Relaxed structures: FeP

Shear strain was applied to FeP between [100] and [001]. The strain is the decrease of the right angle between them, in hundredths of a radian. Only the atoms relaxed in the strained cells.

FeP (Pnma), +1.5% shear strain between [100] and [001], spin-polarized, relaxed in PBEsol (VASP):
{"group": "P2_1/m", "cell": {"a": 5.103, "b": 3.007, "c": 5.716, "beta": 90.86}, "sites": [["Fe", "2e", 0.0018, 0.75, 0.7989], ["Fe", "2e", 0.4983, 0.25, 0.298], ["P", "2e", 0.1903, 0.75, 0.4334], ["P", "2e", 0.3092, 0.25, 0.9332]]}

FeP (Pnma), +3% shear strain between [100] and [001], spin-polarized, relaxed in PBEsol (VASP):
{"group": "P2_1/m", "cell": {"a": 5.103, "b": 3.007, "c": 5.716, "beta": 91.72}, "sites": [["Fe", "2e", 0.0017, 0.75, 0.2025], ["Fe", "2e", 0.4982, 0.25, 0.7006], ["P", "2e", 0.1909, 0.75, 0.567], ["P", "2e", 0.3099, 0.25, 0.0667]]}

FeP (Pnma), +4.5% shear strain between [100] and [001], spin-polarized, relaxed in PBEsol (VASP):
{"group": "P2_1/m", "cell": {"a": 5.104, "b": 3.007, "c": 5.717, "beta": 92.58}, "sites": [["Fe", "2e", 0.0019, 0.75, 0.2999], ["Fe", "2e", 0.4983, 0.25, 0.7971], ["P", "2e", 0.1897, 0.75, 0.9332], ["P", "2e", 0.309, 0.25, 0.4327]]}
